Relaxed structures from a DFT study of interstitial As in GeO2 (P3121)

They can include metastable forms and reference structures, such as a clean host or a free molecule. Learned potentials proposed many of the starting structures, and made any amorphous part.

A periodic cell (AsGe24O48, charge -1), relaxed in r2SCAN:
73
Lattice="-4.9875 -8.6387 0 -9.9751 0 0 0 0 -11.3487" pbc="T T T"
Ge -8.599 -6.317 -11.254
Ge -1.142 -1.817 -11.312
O -4.118 -4.599 -11.03
O -6.865 -0.266 -10.977
O -9.265 -4.697 -10.836
O -1.615 -0.232 -10.763
O -9.17 -7.861 -10.541
O -11.385 -2.957 -9.981
O -6.058 -2.742 -9.988
O -13.717 -7.166 -9.904
Ge -5.122 -4.22 -9.615
Ge -12.707 -8.551 -9.476
Ge -7.79 -8.412 -9.475
O -7.66 -6.462 -9.517
Ge -10.306 -4.25 -9.496
O -11.262 -5.639 -8.984
O -3.746 -1.219 -8.981
O -8.774 -1.221 -8.949
As -6.945 -5.2 -8.48
O -4.094 -3.893 -8.187
O -11.639 -8.249 -8.094
O -6.733 -8.456 -7.968
O -9.411 -3.789 -8.039
Ge -11.034 -6.675 -7.583
Ge -8.634 -2.287 -7.554
Ge -3.537 -2.315 -7.644
Ge -6.037 -6.99 -7.266
O -9.346 -6.861 -7.097
O -6.958 -2.589 -7.08
O -1.913 -2.65 -7.046
O -4.334 -7.258 -6.855
O -11.852 -6.01 -6.167
O -4.409 -1.7 -6.216
O -9.403 -1.673 -6.094
O -6.85 -6.465 -5.737
Ge -11.087 -1.949 -5.653
Ge -6.066 -1.93 -5.701
Ge -8.592 -6.358 -5.566
Ge -13.489 -6.317 -5.604
O -4.286 -4.769 -5.264
O -6.734 -0.382 -5.189
O -9.113 -4.735 -5.123
O -1.718 -0.395 -5.128
O -8.989 -7.487 -4.269
O -11.241 -3.029 -4.271
O -6.236 -3.006 -4.309
O -13.596 -7.234 -4.106
Ge -5.213 -4.354 -3.813
Ge -10.172 -4.323 -3.762
Ge -2.783 -0.026 -3.771
Ge -7.642 -0.014 -3.716
O -3.743 -1.442 -3.384
O -11.26 -5.636 -3.337
O -6.273 -5.625 -3.249
O -8.758 -1.272 -3.218
O -4.129 -4.015 -2.457
O -11.526 -8.306 -2.383
O -6.785 -8.252 -2.37
O -9.199 -3.905 -2.361
Ge -10.978 -6.685 -1.935
Ge -6.132 -6.695 -1.852
Ge -3.547 -2.434 -1.942
Ge -8.588 -2.354 -1.825
O -9.286 -6.643 -1.556
O -4.458 -7.01 -1.368
O -6.893 -2.557 -1.403
O -1.877 -2.541 -1.41
O -11.87 -6.038 -0.553
O -4.372 -1.62 -0.626
O -6.943 -5.939 -0.509
O -9.411 -1.703 -0.413
Ge -13.54 -6.234 -0.059
Ge -6.031 -1.752 -0.077

A periodic cell (AsGe24O48, charge +1), relaxed in r2SCAN:
73
Lattice="-4.9875 -8.6387 0 -9.9751 0 0 0 0 -11.3487" pbc="T T T"
Ge -13.688 -6.44 -11.285
Ge -8.796 -6.057 -11.31
O -6.827 -8.396 -11.11
O -9.488 -4.492 -10.861
As -11.217 -3.888 -10.874
O -6.713 -0.396 -10.864
O -4.172 -4.802 -10.817
O -10.96 -2.179 -10.545
O -13.83 -7.489 -9.871
O -6.206 -2.987 -9.934
O -8.841 -7.066 -9.846
Ge -7.72 -8.403 -9.565
Ge -5.188 -4.328 -9.46
Ge -7.7 -0.123 -9.423
O -3.634 -1.238 -9.144
O -8.632 -1.556 -9.011
O -6.226 -5.623 -8.909
O -11.452 -5.801 -8.45
Ge -10.945 -4.113 -8.475
O -4.052 -3.877 -8.177
O -6.684 -8.252 -8.138
O -11.645 -8.523 -8.007
O -9.329 -4.029 -7.747
Ge -3.54 -2.262 -7.72
Ge -6.031 -6.727 -7.547
Ge -8.486 -2.489 -7.531
Ge -11.069 -7.038 -7.265
O -1.832 -2.677 -7.205
O -4.356 -6.982 -7.071
O -6.832 -2.817 -7.032
O -9.354 -7.156 -6.9
O -4.318 -1.692 -6.263
O -9.357 -1.61 -6.25
O -6.861 -6.075 -6.13
O -11.846 -6.359 -5.828
Ge -10.97 -1.987 -5.699
Ge -5.968 -2.023 -5.708
Ge -13.586 -6.413 -5.573
Ge -8.516 -6.313 -5.591
O -6.588 -0.426 -5.292
O -1.708 -0.464 -5.182
O -9.168 -4.771 -5.051
O -4.196 -4.816 -5.148
O -11.297 -3.14 -4.42
O -6.124 -3.012 -4.264
O -13.853 -7.541 -4.243
O -8.655 -7.31 -4.143
Ge -7.67 -0.156 -3.918
Ge -5.217 -4.428 -3.766
Ge -2.724 -0.094 -3.78
Ge -10.277 -4.412 -3.727
O -8.542 -1.655 -3.64
O -3.903 -1.344 -3.419
O -6.333 -5.705 -3.304
O -11.358 -5.687 -3.181
O -11.704 -8.44 -2.467
O -4.208 -4.027 -2.365
O -6.746 -8.328 -2.304
O -9.423 -3.894 -2.265
Ge -8.592 -2.353 -2.023
Ge -3.694 -2.388 -2.009
Ge -11.15 -6.878 -1.889
Ge -6.303 -6.639 -1.803
O -1.959 -2.315 -1.685
O -9.488 -6.966 -1.324
O -4.643 -6.943 -1.325
O -7.014 -2.712 -1.347
O -9.399 -1.09 -1.083
O -7.155 -5.737 -0.555
O -4.462 -1.733 -0.569
Ge -1.132 -1.12 -0.642
O -12.011 -6.346 -0.445
Ge -6.121 -1.968 -0.023

A periodic cell (AsGe24O48, charge +3), relaxed in r2SCAN:
73
Lattice="-4.9875 -8.6387 0 -9.9751 0 0 0 0 -11.3487" pbc="T T T"
Ge -10.997 -1.885 -11.3
O -6.881 -0.157 -11.066
O -9.267 -4.673 -10.849
O -1.515 -0.267 -10.788
O -4.348 -4.68 -10.672
O -8.846 -7.362 -9.976
O -6.241 -2.671 -10.044
O -13.773 -7.152 -9.927
O -11.309 -2.959 -9.927
Ge -4.503 -3.028 -9.929
Ge -12.734 -8.637 -9.535
Ge -7.624 -8.514 -9.495
Ge -10.259 -4.298 -9.442
O -3.666 -1.454 -9.288
O -11.337 -5.621 -8.997
O -8.839 -1.267 -9.027
O -6.345 -6.983 -8.699
As -4.847 -6.075 -8.651
O -4.179 -3.59 -8.258
O -11.743 -8.271 -8.142
O -9.239 -3.909 -8.056
O -2.312 -0.312 -7.736
Ge -11.131 -6.702 -7.62
Ge -8.578 -2.342 -7.616
Ge -3.425 -2.127 -7.534
O -9.482 -6.907 -7.084
O -6.909 -2.556 -7.137
O -4.633 -7.184 -6.928
O -1.954 -2.815 -6.855
Ge -6.429 -7.67 -6.83
O -12.064 -6.038 -6.278
O -9.44 -1.565 -6.263
O -4.417 -1.433 -6.257
O -7.049 -6.239 -6.044
Ge -6.065 -1.834 -5.765
Ge -13.623 -6.328 -5.57
Ge -8.773 -6.217 -5.627
Ge -11.008 -1.99 -5.611
O -4.359 -4.764 -5.262
O -1.657 -0.268 -5.253
O -9.359 -4.627 -5.194
O -6.787 -0.309 -5.242
O -8.93 -7.331 -4.259
O -6.197 -2.878 -4.344
O -13.846 -7.376 -4.197
O -11.245 -2.862 -4.11
Ge -7.758 -8.535 -3.776
Ge -5.264 -4.265 -3.821
Ge -7.763 -0.074 -3.796
Ge -10.325 -4.331 -3.735
O -11.36 -5.698 -3.356
O -8.853 -1.395 -3.39
O -3.738 -1.282 -3.286
O -6.355 -5.521 -3.244
O -4.147 -3.951 -2.468
O -11.751 -8.325 -2.383
O -6.693 -8.197 -2.432
O -9.288 -4.042 -2.341
Ge -8.675 -2.439 -1.983
Ge -11.121 -6.74 -1.939
Ge -6.15 -6.611 -1.874
Ge -3.534 -2.395 -1.94
O -6.95 -2.584 -1.6
O -9.461 -6.975 -1.408
O -4.468 -6.857 -1.379
O -1.916 -2.574 -1.315
O -11.893 -5.928 -0.544
O -9.339 -1.731 -0.503
O -6.968 -6.045 -0.422
O -4.486 -1.975 -0.42
Ge -6.311 -1.758 -0.214
Ge -3.589 -6.061 -0.11
Ge -8.668 -6.242 -0.006

A periodic cell (AsGe24O48, charge +5), relaxed in r2SCAN:
73
Lattice="-4.9875 -8.6387 0 -9.9751 0 0 0 0 -11.3487" pbc="T T T"
As -10.535 -7.142 -10.975
O -8.809 -4.722 -10.771
O -4.015 -4.814 -10.738
O -1.598 -0.511 -10.747
Ge -7.633 -5.984 -10.553
O -6.3 -0.162 -10.64
O -11.215 -3.251 -10.159
O -8.664 -7.452 -10.133
O -6.227 -3.065 -10.109
O -13.807 -7.5 -10.036
O -10.801 -6.164 -9.558
Ge -10.111 -4.455 -9.575
Ge -5.175 -4.354 -9.506
Ge -2.779 -0.313 -9.49
Ge -7.84 -0.12 -9.363
O -6.488 -5.673 -9.1
O -8.741 -1.58 -9.082
O -3.96 -1.503 -9.026
O -11.717 -8.499 -8.047
O -6.992 -8.3 -8.048
O -9.445 -4.115 -7.989
O -4.452 -4.033 -7.95
Ge -6.407 -6.755 -7.514
Ge -8.803 -2.517 -7.544
Ge -3.817 -2.435 -7.502
O -4.71 -6.797 -7.138
O -2.129 -2.547 -7.062
O -7.151 -2.763 -6.997
Ge -11.384 -7.533 -6.651
O -9.677 -7.169 -6.619
O -9.616 -1.559 -6.308
O -12.202 -6.057 -6.221
O -7.209 -5.95 -6.183
O -4.679 -1.586 -6.225
Ge -3.93 -6.049 -5.726
Ge -6.306 -1.958 -5.696
Ge -1.297 -1.751 -5.726
Ge -8.829 -6.081 -5.525
O -6.919 -0.212 -5.4
O -1.956 -0.154 -5.255
O -9.324 -4.457 -5.174
O -4.435 -4.457 -5.211
O -14.019 -7.166 -4.342
O -11.355 -2.707 -4.235
O -6.42 -2.767 -4.149
Ge -12.881 -8.392 -3.851
O -8.931 -7.097 -3.904
Ge -7.745 -8.55 -3.711
Ge -5.334 -4.104 -3.715
Ge -10.227 -3.946 -3.722
O -6.331 -5.493 -3.261
O -8.779 -1.141 -3.308
O -11.133 -5.397 -3.223
O -3.833 -1.195 -3.227
O -11.499 -8.179 -2.782
Ge -10.389 -6.849 -2.645
O -6.713 -8.163 -2.352
O -9.073 -3.739 -2.408
O -4.266 -3.828 -2.338
Ge -5.92 -6.643 -2.002
Ge -3.454 -2.326 -1.919
Ge -8.438 -2.179 -1.91
O -4.225 -6.931 -1.594
O -1.76 -2.582 -1.529
O -6.732 -2.201 -1.462
O -9.526 -7.138 -1.07
O -11.828 -6.445 -0.544
O -6.422 -6.013 -0.408
O -9.255 -1.621 -0.446
O -4.153 -1.633 -0.416
Ge -13.558 -6.388 -0.052
Ge -10.926 -2.016 -0.06
Ge -5.824 -1.898 -0.013

A periodic cell (AsGe24O48, atomic moments summing to 0.6 μB), relaxed in r2SCAN:
73
Lattice="-4.9875 -8.6387 0 -9.9751 0 0 0 0 -11.3487" pbc="T T T"
Ge -3.688 -6.256 -11.343
O -9.174 -4.515 -10.979
O -1.799 -0.197 -11.031
O -4.369 -4.674 -10.909
O -6.587 -0.234 -10.812
O -13.847 -7.411 -10.019
O -8.73 -7.13 -9.959
O -6.368 -2.896 -9.972
O -11.107 -2.674 -9.988
Ge -7.736 -8.528 -9.575
Ge -5.352 -4.241 -9.504
Ge -10.187 -4.15 -9.548
Ge -12.585 -8.541 -9.381
O -8.699 -1.312 -9.155
O -6.344 -5.598 -9.005
O -3.823 -1.188 -9.049
As -12.148 -5.295 -8.834
O -11.504 -6.985 -8.744
O -6.703 -8.257 -8.162
O -9.141 -3.862 -8.153
O -4.402 -3.762 -8.091
Ge -8.508 -2.285 -7.689
O -6.872 -0.429 -7.721
Ge -6.147 -6.681 -7.63
Ge -3.658 -2.232 -7.638
O -4.461 -6.849 -7.131
O -2.008 -2.59 -7.138
Ge -11.183 -7.606 -6.982
O -9.461 -7.282 -6.879
O -7.055 -2.891 -6.851
O -9.434 -1.536 -6.354
O -6.989 -6.051 -6.219
O -4.491 -1.582 -6.228
O -11.956 -6.292 -6.067
Ge -1.087 -1.871 -5.803
Ge -3.701 -6.251 -5.656
Ge -6.128 -1.954 -5.701
Ge -8.624 -6.321 -5.644
O -9.32 -4.754 -5.267
O -1.796 -0.341 -5.278
O -4.215 -4.643 -5.192
O -6.607 -0.254 -5.227
O -11.204 -2.907 -4.372
O -13.895 -7.365 -4.302
O -8.722 -7.26 -4.154
O -6.17 -2.854 -4.188
Ge -12.702 -8.563 -3.822
Ge -10.234 -4.273 -3.838
Ge -5.2 -4.256 -3.762
Ge -2.715 -0.016 -3.805
O -8.61 -1.386 -3.485
O -6.259 -5.6 -3.361
O -11.319 -5.541 -3.266
O -3.756 -1.335 -3.3
O -6.632 -8.276 -2.455
O -9.168 -3.907 -2.475
O -11.734 -8.178 -2.41
O -4.169 -3.952 -2.37
Ge -6.097 -6.675 -1.964
Ge -8.538 -2.336 -1.991
Ge -11.125 -6.608 -1.868
Ge -3.569 -2.37 -1.878
O -4.424 -6.884 -1.468
O -9.456 -6.866 -1.393
O -1.884 -2.572 -1.424
O -6.891 -2.542 -1.416
O -9.385 -1.469 -0.715
O -6.922 -5.94 -0.591
O -11.973 -5.969 -0.458
O -4.404 -1.687 -0.485
Ge -8.585 -6.115 -0.051
Ge -1.038 -1.734 -0.11
Ge -6.097 -1.826 -0.008

A periodic cell (AsGe24O48, charge +2, atomic moments summing to 0.8 μB), relaxed in r2SCAN:
73
Lattice="-4.9875 -8.6387 0 -9.9751 0 0 0 0 -11.3487" pbc="T T T"
Ge -8.67 -6.282 -11.341
Ge -1.113 -1.873 -11.341
O -4.136 -4.36 -10.99
O -6.957 -0.095 -10.995
O -9.291 -4.697 -10.905
O -1.673 -0.292 -10.814
O -6.324 -2.711 -10.037
O -8.814 -7.308 -9.897
O -13.763 -6.933 -9.901
Ge -4.566 -3.01 -9.915
O -11.281 -2.912 -9.922
Ge -12.777 -8.442 -9.461
Ge -10.237 -4.263 -9.484
Ge -7.659 -8.54 -9.409
O -3.769 -1.468 -9.276
O -11.299 -5.561 -8.955
O -8.873 -1.093 -8.964
O -6.227 -7.342 -8.663
As -5.093 -5.992 -8.708
O -4.184 -3.638 -8.272
O -9.163 -3.849 -8.151
O -11.732 -8.149 -8.093
O -2.507 -0.406 -7.653
Ge -11.033 -6.612 -7.565
Ge -8.59 -2.273 -7.642
Ge -3.44 -2.147 -7.516
O -4.333 -6.663 -7.23
O -6.923 -2.487 -7.165
O -9.373 -6.904 -7.122
O -1.981 -2.927 -6.871
Ge -6.187 -7.987 -6.796
O -9.496 -1.644 -6.245
O -4.433 -1.578 -6.172
O -6.854 -6.459 -6.112
O -11.809 -5.936 -6.125
Ge -8.554 -6.351 -5.662
Ge -3.518 -6.094 -5.691
Ge -6.102 -1.873 -5.728
Ge -11.05 -2.16 -5.579
O -9.11 -4.748 -5.186
O -4.257 -4.594 -5.204
O -6.763 -0.32 -5.219
O -1.756 -0.551 -5.089
O -13.868 -7.314 -4.471
O -6.344 -2.967 -4.357
O -8.843 -7.405 -4.268
O -11.178 -3.106 -4.127
Ge -12.831 -8.628 -3.873
Ge -10.147 -4.491 -3.776
Ge -5.314 -4.281 -3.814
Ge -2.791 -0.032 -3.694
O -11.232 -5.802 -3.362
O -8.932 -1.315 -3.434
O -6.349 -5.611 -3.298
O -3.881 -1.304 -3.174
O -11.917 -8.293 -2.385
O -6.699 -8.249 -2.368
O -9.185 -4.04 -2.369
O -4.293 -3.965 -2.399
Ge -8.719 -2.379 -2.04
Ge -11.124 -6.797 -1.911
Ge -6.156 -6.642 -1.876
Ge -3.691 -2.421 -1.833
O -7.008 -2.464 -1.591
O -9.477 -7.083 -1.355
O -4.472 -6.806 -1.354
O -2.033 -2.601 -1.31
O -11.873 -5.926 -0.553
O -9.436 -1.71 -0.566
O -6.982 -6.033 -0.441
O -4.6 -1.833 -0.377
Ge -3.581 -5.937 -0.127
Ge -6.416 -1.703 -0.148

A periodic cell (AsGe24O48, charge +4, atomic moments summing to 0.8 μB), relaxed in r2SCAN:
73
Lattice="-4.9875 -8.6387 0 -9.9751 0 0 0 0 -11.3487" pbc="T T T"
As -10.515 -7.141 -10.981
O -3.904 -4.853 -10.75
O -6.723 -0.503 -10.779
O -1.586 -0.456 -10.792
O -8.689 -4.536 -10.657
Ge -7.557 -5.846 -10.497
O -11.221 -3.192 -10.15
O -6.167 -3.192 -10.063
O -13.836 -7.506 -9.998
O -8.478 -7.301 -10.009
O -10.808 -6.029 -9.632
Ge -10.092 -4.38 -9.563
Ge -5.035 -4.403 -9.493
Ge -2.68 -0.198 -9.465
Ge -7.919 -0.241 -9.437
O -6.355 -5.678 -9.057
O -8.925 -1.591 -8.995
O -3.875 -1.401 -9.042
O -11.74 -8.501 -8.158
O -6.822 -8.338 -7.996
O -4.3 -4.006 -7.963
O -9.526 -4.104 -7.92
Ge -3.747 -2.373 -7.554
Ge -6.355 -6.741 -7.483
Ge -8.862 -2.524 -7.472
O -4.673 -6.784 -7.061
O -7.173 -2.763 -7.025
O -2.078 -2.478 -7.048
Ge -11.391 -7.577 -6.741
O -9.676 -7.223 -6.672
O -4.666 -1.59 -6.272
O -12.146 -6.087 -6.234
O -7.251 -5.928 -6.217
O -9.589 -1.561 -6.182
Ge -3.852 -6.058 -5.674
Ge -6.284 -1.982 -5.742
Ge -1.302 -1.687 -5.681
Ge -8.875 -6.103 -5.572
O -6.899 -0.239 -5.443
O -9.391 -4.482 -5.214
O -4.385 -4.469 -5.184
O -1.958 -0.097 -5.201
O -13.921 -7.182 -4.3
O -6.397 -2.784 -4.194
O -11.417 -2.695 -4.231
O -8.967 -7.06 -3.929
Ge -12.8 -8.438 -3.847
Ge -10.324 -3.981 -3.778
Ge -7.798 -8.496 -3.678
Ge -5.322 -4.112 -3.71
O -6.303 -5.517 -3.283
O -11.242 -5.43 -3.303
O -8.715 -1.179 -3.308
O -3.856 -1.179 -3.236
O -11.405 -8.223 -2.792
Ge -10.423 -6.788 -2.595
O -9.198 -3.791 -2.444
O -6.798 -8.113 -2.295
O -4.248 -3.829 -2.348
Ge -5.95 -6.617 -1.958
Ge -8.469 -2.277 -1.935
Ge -3.527 -2.289 -1.892
O -4.269 -6.989 -1.572
O -6.797 -2.573 -1.483
O -1.832 -2.535 -1.512
O -9.453 -6.864 -1.087
O -11.837 -6.514 -0.614
O -9.275 -1.657 -0.487
O -6.392 -5.869 -0.406
O -4.325 -1.62 -0.446
Ge -13.541 -6.46 -0.05
Ge -10.953 -1.985 -0.07
Ge -5.978 -2.037 -0.027

A periodic cell (AsGe24O48, charge +3), relaxed in r2SCAN:
73
Lattice="-4.9875 -8.6387 0 -9.9751 0 0 0 0 -11.3487" pbc="T T T"
O -9.201 -4.683 -10.989
O -4.297 -4.72 -10.932
O -6.566 -0.294 -10.866
O -1.778 -0.387 -10.758
O -11.307 -3.013 -9.988
O -13.717 -7.256 -9.927
O -8.801 -7.195 -9.916
O -6.358 -3.044 -9.849
Ge -10.237 -4.371 -9.622
Ge -12.497 -8.421 -9.466
Ge -7.845 -8.567 -9.444
Ge -5.115 -4.398 -9.434
O -8.375 -1.274 -8.953
O -11.227 -5.597 -8.891
O -3.878 -1.233 -8.859
O -6.324 -5.506 -8.793
Ge -7.629 -2.812 -8.488
O -9.146 -3.701 -8.327
O -6.68 -8.243 -8.06
O -4.017 -3.939 -8.142
O -11.519 -8.202 -8.04
As -10.44 -1.476 -8.016
Ge -10.944 -6.635 -7.48
Ge -6.065 -6.648 -7.452
Ge -3.676 -2.339 -7.503
O -4.37 -6.938 -7.111
O -9.256 -6.85 -7.059
O -6.614 -2.891 -7.102
O -1.92 -2.35 -7.018
O -9.701 -1.421 -6.421
O -11.839 -6.008 -6.102
O -6.845 -6.062 -6.002
O -4.397 -1.766 -6.02
Ge -13.521 -6.287 -5.662
Ge -8.541 -6.242 -5.554
Ge -6.1 -2.04 -5.609
Ge -1.144 -1.824 -5.372
O -6.854 -0.504 -5.257
O -9.239 -4.67 -5.173
O -4.256 -4.739 -5.212
O -1.883 -0.314 -4.982
O -13.781 -7.373 -4.299
O -8.906 -7.284 -4.177
O -11.332 -3.076 -4.212
O -6.353 -3.109 -4.245
Ge -10.254 -4.417 -3.753
Ge -5.287 -4.448 -3.804
Ge -7.777 -0.077 -3.8
Ge -7.923 -8.616 -3.582
O -6.325 -5.777 -3.3
O -11.325 -5.723 -3.286
O -8.859 -1.409 -3.35
O -3.97 -1.34 -3.176
O -11.744 -8.38 -2.395
O -4.293 -4.076 -2.386
O -9.265 -4.021 -2.35
O -6.838 -8.338 -2.221
Ge -11.102 -6.808 -1.913
Ge -6.099 -6.777 -1.868
Ge -3.701 -2.509 -1.878
Ge -8.69 -2.425 -1.902
O -9.426 -7.069 -1.413
O -4.418 -7.048 -1.417
O -2.007 -2.675 -1.43
O -7.025 -2.665 -1.337
O -11.883 -6.093 -0.482
O -6.887 -6.056 -0.453
O -9.497 -1.705 -0.499
O -4.448 -1.932 -0.366
Ge -13.578 -6.282 -0.069
Ge -8.584 -6.28 -0.084
Ge -1.214 -1.925 -0.064
Ge -6.154 -1.908 -0.038

A periodic cell (AsGe24O48, charge +2, atomic moments summing to 0.8 μB), relaxed in r2SCAN:
73
Lattice="-4.9875 -8.6387 0 -9.9751 0 0 0 0 -11.3487" pbc="T T T"
Ge -3.744 -6.282 -11.318
Ge -8.74 -6.202 -11.258
Ge -6.171 -1.922 -11.343
O -7.004 -0.42 -10.973
O -4.267 -4.656 -10.899
O -1.571 -0.011 -10.936
O -9.492 -4.704 -10.646
O -11.33 -3.061 -10.051
O -13.851 -7.285 -9.875
O -8.791 -7.293 -9.893
O -6.28 -2.927 -9.9
Ge -12.78 -8.615 -9.453
Ge -7.622 -8.569 -9.537
Ge -5.242 -4.282 -9.467
O -3.602 -1.345 -9.106
O -6.24 -5.64 -8.981
O -8.781 -1.308 -8.875
O -11.447 -5.499 -8.635
Ge -10.73 -3.918 -8.637
O -11.617 -8.299 -8.165
O -6.654 -8.284 -8.084
O -4.152 -3.932 -8.113
O -9.157 -3.871 -7.91
Ge -3.516 -2.361 -7.69
Ge -5.99 -6.723 -7.606
Ge -11.073 -6.789 -7.466
Ge -8.414 -2.316 -7.485
O -1.745 -2.738 -7.264
O -9.361 -6.993 -7.131
O -4.323 -6.953 -7.088
O -6.741 -2.619 -7.082
O -6.821 -6.045 -6.196
O -4.22 -1.695 -6.214
O -9.298 -1.682 -6.082
O -11.827 -6.216 -5.976
Ge -8.506 -6.261 -5.777
Ge -10.965 -2.028 -5.688
Ge -5.902 -1.922 -5.687
Ge -13.548 -6.34 -5.611
O -9.232 -4.737 -5.28
O -4.129 -4.734 -5.152
O -1.705 -0.492 -5.207
O -6.669 -0.403 -5.231
O -11.275 -3.133 -4.359
O -13.812 -7.443 -4.253
O -8.711 -7.268 -4.335
O -6.138 -2.942 -4.274
Ge -10.254 -4.501 -3.872
Ge -2.782 -0.022 -3.889
Ge -5.126 -4.292 -3.774
Ge -7.722 -0.111 -3.838
O -3.902 -1.263 -3.375
O -11.344 -5.727 -3.252
O -6.281 -5.55 -3.334
O -8.786 -1.421 -3.272
O -9.165 -4.149 -2.503
O -11.727 -8.414 -2.407
O -6.854 -8.147 -2.388
O -4.149 -3.895 -2.349
Ge -8.483 -2.605 -2.01
Ge -11.163 -6.841 -1.886
Ge -6.284 -6.494 -1.873
Ge -3.721 -2.243 -1.911
O -6.864 -2.765 -1.4
O -2.017 -2.168 -1.445
O -4.674 -6.97 -1.311
O -9.505 -6.947 -1.323
Ge -0.918 -0.785 -1.033
O -9.588 -2.268 -0.581
O -12.043 -6.194 -0.489
O -7.14 -5.767 -0.529
O -4.535 -1.555 -0.516
As -10.759 -3.805 -0.242

A periodic cell (AsGe24O48, charge +1), relaxed in r2SCAN:
73
Lattice="-4.9875 -8.6387 0 -9.9751 0 0 0 0 -11.3487" pbc="T T T"
Ge -8.536 -6.47 -11.345
Ge -11.058 -2.011 -11.263
O -9.163 -4.877 -10.917
O -4.286 -4.666 -10.9
O -6.832 -0.336 -10.78
O -1.554 -0.417 -10.717
O -6.676 -3.133 -10.32
O -8.742 -7.541 -9.94
O -13.798 -7.206 -9.914
O -11.159 -3.134 -9.845
Ge -5.582 -4.387 -9.744
Ge -12.845 -8.583 -9.387
Ge -9.99 -4.464 -9.449
Ge -2.557 -0.046 -9.313
O -6.447 -5.766 -9.092
O -11.149 -5.676 -8.908
O -8.965 -1.201 -8.874
O -3.275 -1.582 -8.743
O -4.861 -3.593 -8.315
As -5.224 -1.832 -8.2
O -8.963 -3.964 -8.119
O -11.832 -8.218 -7.968
Ge -2.41 -3.184 -8.021
O -6.645 -8.198 -7.895
Ge -6.077 -6.573 -7.556
Ge -11.067 -6.712 -7.478
Ge -8.873 -2.293 -7.471
O -7.049 -2.389 -7.154
O -10.907 -2.256 -7.184
O -4.37 -6.649 -7.147
O -9.387 -7.003 -7.042
O -4.712 -1.678 -6.492
O -6.902 -5.886 -6.157
O -11.867 -5.945 -6.103
O -9.002 -1.632 -5.779
Ge -8.554 -6.25 -5.667
Ge -3.584 -6.145 -5.642
Ge -6.269 -1.872 -5.618
Ge -10.747 -1.757 -5.453
O -9.284 -4.705 -5.245
O -4.188 -4.58 -5.124
O -1.684 -0.31 -5.097
O -6.65 -0.288 -4.968
O -13.846 -7.274 -4.319
O -11.281 -2.991 -4.307
O -6.411 -3.048 -4.326
O -8.735 -7.278 -4.244
Ge -10.274 -4.364 -3.829
Ge -5.282 -4.284 -3.771
Ge -12.818 -8.566 -3.7
Ge -7.732 -8.621 -3.715
O -11.295 -5.68 -3.276
O -6.276 -5.659 -3.287
O -3.785 -1.327 -3.255
O -9.018 -1.153 -3.205
O -9.236 -3.962 -2.456
O -6.747 -8.282 -2.292
O -11.855 -8.218 -2.262
O -4.334 -3.898 -2.332
Ge -8.684 -2.375 -1.968
Ge -6.045 -6.717 -1.896
Ge -11.089 -6.696 -1.841
Ge -3.672 -2.353 -1.814
O -6.952 -2.397 -1.666
O -9.422 -7.072 -1.397
O -4.368 -6.944 -1.423
O -2.016 -2.639 -1.266
O -6.876 -6.098 -0.458
O -11.878 -5.948 -0.443
O -9.383 -1.91 -0.412
O -4.543 -1.68 -0.421
Ge -6.281 -1.852 -0.136
Ge -13.561 -6.223 -0.011

A periodic cell (AsGe24O48, charge +3), relaxed in r2SCAN:
73
Lattice="-4.9875 -8.6387 0 -9.9751 0 0 0 0 -11.3487" pbc="T T T"
Ge -3.68 -6.271 -11.308
Ge -8.644 -6.231 -11.319
Ge -6.26 -1.88 -11.316
O -4.269 -4.651 -10.956
O -6.941 -0.316 -10.915
O -1.627 -0.006 -10.911
O -9.394 -4.7 -10.789
O -11.347 -3.172 -10.039
O -8.774 -7.222 -9.879
O -6.292 -2.92 -9.894
O -13.784 -7.202 -9.827
Ge -7.655 -8.512 -9.464
Ge -5.235 -4.274 -9.513
Ge -12.747 -8.558 -9.397
O -3.616 -1.304 -9.078
O -6.217 -5.633 -8.996
O -8.753 -1.284 -8.914
O -11.356 -5.537 -8.634
Ge -10.84 -3.882 -8.496
O -4.11 -3.931 -8.179
O -11.588 -8.298 -8.093
O -6.61 -8.26 -8.077
O -9.2 -3.845 -7.925
Ge -3.58 -2.348 -7.676
Ge -5.942 -6.691 -7.607
Ge -8.412 -2.309 -7.53
Ge -10.995 -6.794 -7.421
O -1.789 -2.733 -7.251
O -4.274 -6.951 -7.107
O -6.746 -2.609 -7.095
O -9.3 -7.047 -7.027
O -6.763 -6.025 -6.185
O -4.251 -1.719 -6.183
O -9.301 -1.649 -6.139
O -11.778 -6.129 -5.98
Ge -13.502 -6.287 -5.652
Ge -8.423 -6.288 -5.696
Ge -10.933 -2.036 -5.684
Ge -5.946 -1.928 -5.672
O -9.136 -4.756 -5.2
O -4.157 -4.698 -5.222
O -1.703 -0.521 -5.195
O -6.611 -0.366 -5.211
O -11.273 -3.17 -4.397
O -13.761 -7.345 -4.26
O -6.224 -2.995 -4.291
O -8.569 -7.272 -4.218
Ge -10.228 -4.496 -3.852
Ge -5.224 -4.379 -3.868
Ge -2.764 -0.119 -3.858
Ge -7.704 -0.038 -3.862
O -6.253 -5.743 -3.397
O -8.799 -1.362 -3.429
O -3.975 -1.281 -3.382
O -11.282 -5.761 -3.248
O -11.77 -8.406 -2.368
O -9.273 -4.008 -2.428
O -4.321 -3.986 -2.389
O -6.668 -8.346 -2.329
Ge -8.6 -2.421 -2.054
Ge -3.919 -2.339 -1.959
Ge -11.109 -6.864 -1.88
Ge -6.125 -6.594 -1.885
O -2.204 -2.313 -1.507
O -4.537 -7.07 -1.296
O -9.446 -7.017 -1.338
O -7.049 -2.701 -1.326
Ge -1.278 -0.935 -0.965
O -9.71 -1.794 -0.757
O -7.026 -5.873 -0.573
O -4.631 -1.581 -0.556
O -11.958 -6.092 -0.487
As -10.805 -3.974 -0.182
